Relaxed structures: SnGeSi6

In SnGeSi6, every Sn atom was replaced by C or Pb. Each began in the structure of SnGeSi6, and the atoms and the lattice relaxed within its symmetry.

SnGeSi6 (P3m1), relaxed in PBE (VASP):
{"group": "P3m1", "cell": {"a": 3.971, "c": 13.176}, "sites": [["Ge", "1b", "1/3", "2/3", 0.5269], ["Si", "1b", "1/3", "2/3", 0.0476], ["Si", "1b", "1/3", "2/3", 0.2271], ["Si", "1b", "1/3", "2/3", 0.7125], ["Si", "1c", "2/3", "1/3", 0.2844], ["Si", "1c", "2/3", "1/3", 0.4652], ["Si", "1c", "2/3", "1/3", 0.7687], ["Sn", "1c", "2/3", "1/3", 0.9677]]}

CGeSi6 (P3m1), relaxed in PBE (VASP):
{"group": "P3m1", "cell": {"a": 3.69, "c": 12.327}, "sites": [["C", "1c", "2/3", "1/3", 0.9658], ["Ge", "1b", "1/3", "2/3", 0.541], ["Si", "1b", "1/3", "2/3", 0.0095], ["Si", "1b", "1/3", "2/3", 0.2021], ["Si", "1b", "1/3", "2/3", 0.7358], ["Si", "1c", "2/3", "1/3", 0.2728], ["Si", "1c", "2/3", "1/3", 0.4641], ["Si", "1c", "2/3", "1/3", 0.8089]]}
